Relaxed structures: ZnAl2O4

In ZnAl2O4, one Zn atom in 4 was replaced by Co, As or Se. All runs used one cell of 28 atoms, in which the atoms and the lattice relaxed.

Co substituting for Zn in ZnAl2O4 (Fd-3m), 1 in 4, spin-polarized, relaxed in HSE06:
{"group": "P-4m2", "cell": {"a": 5.717, "c": 8.085}, "sites": [["Al", "4j", 0, 0.25, 0.1252], ["Al", "4k", 0.2498, 0.5, 0.3751], ["Co", "1b", 0.5, 0.5, 0], ["O", "4j", 0, 0.2215, 0.8893], ["O", "4j", 0, 0.2785, 0.361], ["O", "4k", 0.2208, 0.5, 0.1398], ["O", "4k", 0.2787, 0.5, 0.6107], ["Zn", "1d", 0, 0, 0.5], ["Zn", "2g", 0, 0.5, 0.7498]]}

Co substituting for Zn in ZnAl2O4 (Fd-3m), 1 in 4, spin-polarized, relaxed in PBEsol:
{"group": "P-4m2", "cell": {"a": 5.72, "c": 8.09}, "sites": [["Al", "4j", 0, 0.2499, 0.1249], ["Al", "4k", 0.2501, 0.5, 0.375], ["Co", "1b", 0.5, 0.5, 0], ["O", "4j", 0, 0.2221, 0.8889], ["O", "4j", 0, 0.2778, 0.361], ["O", "4k", 0.2223, 0.5, 0.1388], ["O", "4k", 0.2777, 0.5, 0.6111], ["Zn", "1d", 0, 0, 0.5], ["Zn", "2g", 0, 0.5, 0.7503]]}

Co substituting for Zn in ZnAl2O4 (Fd-3m), 1 in 4, spin-polarized, relaxed in r2SCAN:
{"group": "P-4m2", "cell": {"a": 5.715, "c": 8.083}, "sites": [["Al", "4j", 0, 0.2499, 0.1252], ["Al", "4k", 0.2499, 0.5, 0.3752], ["Co", "1b", 0.5, 0.5, 0], ["O", "4j", 0, 0.2218, 0.8892], ["O", "4j", 0, 0.2782, 0.3611], ["O", "4k", 0.2211, 0.5, 0.1397], ["O", "4k", 0.2783, 0.5, 0.6109], ["Zn", "1d", 0, 0, 0.5], ["Zn", "2g", 0, 0.5, 0.75]]}

Co substituting for Zn in ZnAl2O4 (Fd-3m), 1 in 4, spin-polarized, relaxed in r2SCAN+rVV10:
{"group": "P-4m2", "cell": {"a": 5.703, "c": 8.067}, "sites": [["Al", "4j", 0, 0.2499, 0.1252], ["Al", "4k", 0.2499, 0.5, 0.3752], ["Co", "1b", 0.5, 0.5, 0], ["O", "4j", 0, 0.2219, 0.8891], ["O", "4j", 0, 0.278, 0.3612], ["O", "4k", 0.2213, 0.5, 0.1396], ["O", "4k", 0.2781, 0.5, 0.611], ["Zn", "1d", 0, 0, 0.5], ["Zn", "2g", 0, 0.5, 0.75]]}

As substituting for Zn in ZnAl2O4 (Fd-3m), 1 in 4, spin-polarized, relaxed in HSE06:
28
Lattice="-4.0751 0.0087 4.0751 -4.0895 0 -4.0895 0.009 -8.1873 -0.009" pbc="T T T"
O -3.283 -0.833 -3.202
Al -3.112 -7.11 -3.051
O -2.972 -5.238 -2.93
O -2.968 -7.051 -1.122
O -1.16 -5.238 -1.118
Al -5.088 -3.114 -1.052
O -5.246 -1.145 -1.141
Al -1.039 -7.11 -0.979
Al -3.09 -5.116 -1
O -5.02 -5.037 -0.896
O -3.248 -3.271 -0.843
O -0.888 -0.833 -0.807
Zn -0.005 -4.092 0.004
Zn -4.126 -0.014 0.036
O -0.928 -7.253 0.927
O -3.195 -5.037 0.93
O -4.976 -3.297 0.886
Al -5.115 -5.157 1.024
Al -3.039 -3.114 0.997
O -1.145 -2.953 1.144
Al -1.066 -1.005 1.065
O -5.252 -7.036 1.161
O -2.95 -1.145 1.155
As -5.872 -1.776 1.782
Zn -2.059 -6.135 2.058
O -2.95 -2.933 2.949
Al -3.052 -0.983 3.051
O -3.189 -7.254 3.188

As substituting for Zn in ZnAl2O4 (Fd-3m), 1 in 4, spin-polarized, relaxed in PBEsol:
28
Lattice="-4.0773 0.0189 4.0773 -4.0992 0 -4.0992 0.0192 -8.1984 -0.0192" pbc="T T T"
O -3.295 -0.834 -3.208
Al -3.112 -7.12 -3.065
O -2.974 -5.241 -2.947
O -2.973 -7.064 -1.127
O -1.153 -5.241 -1.126
Al -5.092 -3.111 -1.064
O -5.251 -1.142 -1.146
Al -1.036 -7.12 -0.988
Al -3.086 -5.121 -1.014
O -5.021 -5.04 -0.914
O -3.236 -3.261 -0.864
O -0.892 -0.834 -0.806
Zn -0.001 -4.101 0
Zn -4.144 -0.018 0.044
O -0.924 -7.257 0.923
O -3.186 -5.04 0.92
O -4.972 -3.298 0.872
Al -5.112 -5.158 1.012
Al -3.036 -3.111 0.992
O -1.137 -2.956 1.136
Al -1.068 -1.002 1.067
O -5.25 -7.038 1.15
O -2.954 -1.142 1.151
As -5.877 -1.77 1.777
Zn -2.051 -6.135 2.05
O -2.951 -2.935 2.951
Al -3.055 -0.977 3.054
O -3.179 -7.252 3.178

As substituting for Zn in ZnAl2O4 (Fd-3m), 1 in 4, spin-polarized, relaxed in r2SCAN:
28
Lattice="-4.0746 0.0112 4.0746 -4.091 0 -4.091 0.0115 -8.1909 -0.0115" pbc="T T T"
O -3.286 -0.83 -3.205
Al -3.112 -7.112 -3.054
O -2.973 -5.239 -2.934
O -2.969 -7.056 -1.123
O -1.158 -5.239 -1.119
Al -5.088 -3.115 -1.055
O -5.244 -1.144 -1.143
Al -1.038 -7.112 -0.98
Al -3.089 -5.119 -1.003
O -5.02 -5.04 -0.901
O -3.246 -3.273 -0.846
O -0.887 -0.83 -0.806
Zn -0.003 -4.096 0.002
Zn -4.131 -0.015 0.039
O -0.927 -7.253 0.926
O -3.191 -5.04 0.928
O -4.972 -3.301 0.88
Al -5.113 -5.158 1.021
Al -3.037 -3.115 0.996
O -1.141 -2.955 1.14
Al -1.066 -1.003 1.065
O -5.25 -7.036 1.158
O -2.949 -1.144 1.152
As -5.877 -1.778 1.785
Zn -2.056 -6.135 2.055
O -2.95 -2.934 2.949
Al -3.051 -0.98 3.05
O -3.185 -7.252 3.184

As substituting for Zn in ZnAl2O4 (Fd-3m), 1 in 4, spin-polarized, relaxed in r2SCAN+rVV10:
28
Lattice="-4.0657 0.0131 4.0657 -4.083 0 -4.083 0.0134 -8.1746 -0.0134" pbc="T T T"
O -3.282 -0.829 -3.197
Al -3.104 -7.098 -3.049
O -2.966 -5.227 -2.931
O -2.962 -7.042 -1.122
O -1.153 -5.227 -1.118
Al -5.077 -3.107 -1.054
O -5.233 -1.14 -1.139
Al -1.034 -7.098 -0.98
Al -3.08 -5.108 -1.004
O -5.007 -5.03 -0.903
O -3.235 -3.263 -0.849
O -0.887 -0.829 -0.802
Zn -0.003 -4.088 0.002
Zn -4.122 -0.013 0.038
O -0.924 -7.237 0.923
O -3.181 -5.03 0.923
O -4.96 -3.295 0.876
Al -5.1 -5.147 1.016
Al -3.03 -3.107 0.993
O -1.137 -2.948 1.136
O -2.944 -1.14 1.149
Al -1.065 -1.001 1.064
O -5.236 -7.022 1.153
As -5.863 -1.773 1.78
Zn -2.05 -6.122 2.049
O -2.944 -2.927 2.943
Al -3.046 -0.977 3.045
O -3.176 -7.236 3.175

Se substituting for Zn in ZnAl2O4 (Fd-3m), 1 in 4, relaxed in HSE06:
28
Lattice="-4.0938 0 4.0938 -4.0843 0.0326 -4.0843 0.0337 -8.1839 0.0337" pbc="T T T"
O -3.285 -0.748 -3.277
Al -3.083 -7.124 -3.074
Al -5.076 -0.935 -3.009
O -2.945 -5.189 -2.937
O -5.212 -2.906 -2.894
Se -1.724 -2.362 -1.716
O -2.959 -7.02 -1.133
O -1.153 -5.233 -1.144
O -6.997 -2.906 -1.109
O -5.216 -1.092 -1.113
Al -1.03 -7.108 -1.021
Al -3.086 -5.156 -1.002
Al -5.123 -3.034 -1.02
Al -7.112 -0.935 -0.973
O -4.99 -4.983 -0.887
O -0.931 -0.813 -0.922
O -3.243 -3.227 -0.818
Zn -0.023 -4.05 -0.014
Zn -4.068 0.015 0.034
O -0.94 -7.23 0.898
O -3.178 -5.008 0.924
O -4.92 -3.227 0.86
Al -5.105 -5.156 1.017
O -5.236 -7.02 1.144
Al -3.014 -3.1 1.089
O -2.937 -1.149 1.166
Zn -2.046 -6.13 2.056
O -3.205 -7.23 3.163

Se substituting for Zn in ZnAl2O4 (Fd-3m), 1 in 4, relaxed in PBEsol:
28
Lattice="-4.0997 0 4.0997 -4.0901 0.0274 -4.0901 0.0284 -8.2025 0.0285" pbc="T T T"
O -3.28 -0.758 -3.271
Al -3.09 -7.143 -3.081
Al -5.081 -0.942 -3.014
O -2.958 -5.201 -2.949
O -5.218 -2.918 -2.905
Se -1.73 -2.37 -1.721
O -2.969 -7.044 -1.135
O -1.158 -5.244 -1.149
O -7.013 -2.918 -1.11
O -5.22 -1.098 -1.111
Al -1.034 -7.123 -1.025
Al -3.095 -5.172 -1.008
Al -5.136 -3.045 -1.028
Al -7.123 -0.942 -0.973
O -5.006 -5.001 -0.897
O -0.924 -0.807 -0.915
O -3.256 -3.241 -0.823
Zn -0.032 -4.058 -0.023
Zn -4.074 0.013 0.034
O -0.946 -7.241 0.901
O -3.183 -5.024 0.925
O -4.932 -3.241 0.853
Al -5.117 -5.172 1.013
O -5.244 -7.044 1.139
Al -3.02 -3.109 1.088
O -2.946 -1.151 1.163
Zn -2.054 -6.145 2.055
O -3.208 -7.241 3.162

Se substituting for Zn in ZnAl2O4 (Fd-3m), 1 in 4, relaxed in r2SCAN:
28
Lattice="-4.0943 0 4.0943 -4.0852 0.031 -4.0852 0.0321 -8.1927 0.0321" pbc="T T T"
O -3.285 -0.747 -3.276
Al -3.084 -7.131 -3.075
Al -5.076 -0.937 -3.01
O -2.948 -5.196 -2.94
O -5.212 -2.911 -2.897
Se -1.729 -2.363 -1.72
O -2.962 -7.03 -1.134
O -1.154 -5.239 -1.145
O -7 -2.911 -1.109
O -5.215 -1.095 -1.112
Al -1.03 -7.113 -1.022
Al -3.089 -5.165 -1.004
Al -5.126 -3.039 -1.023
Al -7.113 -0.937 -0.973
O -4.994 -4.993 -0.891
O -0.926 -0.804 -0.917
O -3.25 -3.237 -0.818
Zn -0.025 -4.056 -0.016
Zn -4.068 0.014 0.035
O -0.942 -7.234 0.9
O -3.178 -5.016 0.925
O -4.921 -3.237 0.853
Al -5.107 -5.165 1.014
O -5.237 -7.03 1.141
Al -3.014 -3.105 1.089
O -2.939 -1.152 1.164
Zn -2.048 -6.137 2.055
O -3.203 -7.234 3.161

Se substituting for Zn in ZnAl2O4 (Fd-3m), 1 in 4, relaxed in r2SCAN+rVV10:
28
Lattice="-4.0866 0 4.0866 -4.0761 0.0301 -4.0761 0.0312 -8.176 0.0312" pbc="T T T"
O -3.275 -0.747 -3.266
Al -3.077 -7.118 -3.069
Al -5.065 -0.936 -3.003
O -2.943 -5.184 -2.935
O -5.2 -2.906 -2.892
Se -1.727 -2.358 -1.718
O -2.957 -7.017 -1.131
O -1.151 -5.227 -1.142
O -6.987 -2.906 -1.105
O -5.203 -1.092 -1.108
Al -1.028 -7.099 -1.02
Al -3.083 -5.154 -1.002
Al -5.117 -3.033 -1.021
Al -7.098 -0.936 -0.97
O -4.986 -4.984 -0.89
O -0.924 -0.801 -0.915
O -3.245 -3.231 -0.817
Zn -0.025 -4.048 -0.016
Zn -4.059 0.015 0.036
O -0.941 -7.218 0.898
O -3.172 -5.007 0.923
O -4.913 -3.231 0.851
Al -5.097 -5.154 1.012
O -5.226 -7.017 1.138
Al -3.009 -3.1 1.086
O -2.934 -1.149 1.161
Zn -2.044 -6.125 2.051
O -3.197 -7.218 3.154
